Trigonal K3Co2NiF9 from first principles

The starting structure is that of CsNiF3 (R-3m), with the Ni on one of its sites replaced by Co, and Cs replaced by K.

VASP relaxed the atoms and the lattice in PBE+U, with PBE PAW potentials (F, K_sv, Co, Ni_pv), a 520 eV cutoff, Gaussian smearing of 0.05 eV, U = 3.32 eV on Co d, U = 6.2 eV on Ni d and 5×5×5 k-points along the computed cell's own vectors. r2SCAN was run once at that geometry, with no U, from the same starting spins. The spins are collinear and spin–orbit coupling is left out, so no moment has an orbital part. An atom's moment is the part within a sphere round it, so the atoms' moments needn't add up to the cell's. In a test, such moments on V to Ni lay typically 0.2 to 0.4 μB from measured ordered moments. In a test, a search of spin orders like the one below ended with antiparallel spins for three in four known antiferromagnets, and with parallel ones for seven in eight ferromagnets.

Computing times, on virtual CPUs of a shared server
Method | k-points | Work | Runs | Total CPU time
PBE+U (VASP) | 5×5×5 | 1 cell of 15 atoms, relaxed | 4 | 1.8 h
r2SCAN (VASP) | 5×5×5 | 1 cell of 15 atoms, fixed geometry | 1 | 94 min
A total includes any relaxation, mostly from another method's geometry, and further runs for band edges, spin states, other properties or references, whose cells and meshes can differ.

The PBE+U formation energy is against the pure elements, each relaxed by the same method but with no U on Co or Ni. It includes the fitted corrections of Wang et al. (2021) that the Materials Project uses: −0.462 eV for each F, −1.638 eV for each Co and −2.541 eV for each Ni. In a test on known compounds, such values lay typically 0.05 eV per atom from measured enthalpies, and over 0.18 in one case of ten. It doesn't show whether the crystal is stable against other compounds.

Property | Method and value
Net spin moment of the 15-atom cell | PBE+U gives 8.00 μB, r2SCAN gives 8.01 μB
Formation energy | PBE+U gives −2.634 eV/atom
Volume | PBE+U gives 15.09 Å³ per atom

In PBE+U the state given has parallel spins, and a gap at the computed k-points. Its spins started with sizes of 4 μB on Co and 3 μB on Ni. The crystal was first relaxed from a start with parallel spins, and two other patterns of signs were then tried at that geometry. The first state is the one given. The nearest other had antiparallel spins that don't cancel, with a net moment of 2.00 μB for this cell, and lay 269 meV per atom of Co or Ni above it. An order that wasn't tried may lie lower. The relaxation kept the symmetry of the atoms and their starting spins. Any distortions of under 0.02 Å were then averaged out.

The crystal is trigonal, R-3m (No. 166, hexagonal axes), with a = 5.909 Å, c = 22.459 Å. These and the sites are of the conventional cell, and the computed one has 15 atoms.

Element | Site | Position | Spin moment in PBE+U (μB) | Spin moment in r2SCAN (μB)
F | 9e | 0, 1/2, 0 | 0.05 | 0.09
F | 18h | 0.1800, 0.3601, 0.1097 | 0.06 | 0.08
K | 3a | 0, 0, 0 | 0.00 | 0.00
K | 6c | 0, 0, 0.2114 | 0.00 | 0.00
Co | 6c | 0, 0, 0.3809 | 2.80 | 2.73
Ni | 3b | 0, 0, 1/2 | 1.82 | 1.74